Cd2MgZn5Te8 (Cm)

Cd2MgZn5Te8 was derived from CdZn3Te4 (Pmm2; itself made from ZnTe by substitution) by replacing 16.7% of the Zn by Mg in an ordered pattern.

How was it computed?
We optimised the atoms and lattice with plane-wave HSE06 in VASP, keeping the symmetry. For comparison we relaxed it with r2SCAN (VASP).

Computing times, on virtual CPUs of a shared Intel Xeon server
Method | k-points | One run
HSE06 (VASP) | 2×2×2 | not given
r2SCAN (VASP) | 3×3×3 | not given
SCAN (GPAW) | 3×3×3 | 42 min on 8 CPUs
mTASK (VASP) | 3×3×3 | not given
RS-DDH (VASP) | 2×2×2 | not given
One run is the wall time to compute the 16-atom cell from scratch, at fixed geometry with those k-points, plus any analysis of its bands, orbitals and charges, which differs between methods. One run of RS-DDH (VASP) leaves out the run for its permittivity. Semilocal runs correct the energies, forces and stresses of HSE06 (VASP) for a coarse k-mesh, and a single run's time leaves them out.

Spin-orbit coupling is left out of the properties listed below, though the crystal holds Te. The HSE06 k-mesh is coarse, which can put its gap about 0.05 eV off.

What does the calculation predict?
Band gap (eV): HSE06 gives 1.99, r2SCAN gives 1.61
Formation energy (eV/atom): HSE06 gives −0.649, r2SCAN gives −0.615
Volume per atom (Å³): HSE06 gives 31.05, r2SCAN gives 30.75

In HSE06 the gap is direct in this ordered cell; the valence edge is mainly Te p; the conduction edge is mainly Te s and Zn s. LDA in the program GPAW disagrees on the band gap, giving 0.82 eV. PBEsol in the program VASP disagrees on the formation energy, giving −0.435 eV/atom.

What is known of its stability?
At 0 K, the machine-learned potential PET-OMat-S finds no imaginary vibration at the zone centre. Its HSE06 energy of mixing from CdZn3Te4 and CdMg3Te4 in the Pmm2 structure is +4 meV/atom.

Where are the atoms?
The crystal is monoclinic, Cm (No. 8), with a = 12.569 Å, b = 8.876 Å, c = 8.907 Å, β = 90.0°. Its sites are Mg 2a (0.7502, 0, 0.757); Zn 2a (0.2497, 0, 0.758), 2a (0.7504, 0, 0.241), 2a (0.2504, 0, 0.243), 4b (0.0003, 0.250, 0.003); Cd 4b (0.0006, 0.251, 0.497); Te 2a (0.8643, 0, 0.492), 2a (0.3609, 0, 0.501), 2a (0.8820, 0, 0.008), 2a (0.3784, 0, 0.000), 4b (0.1248, 0.243, 0.762), 4b (0.1310, 0.251, 0.238).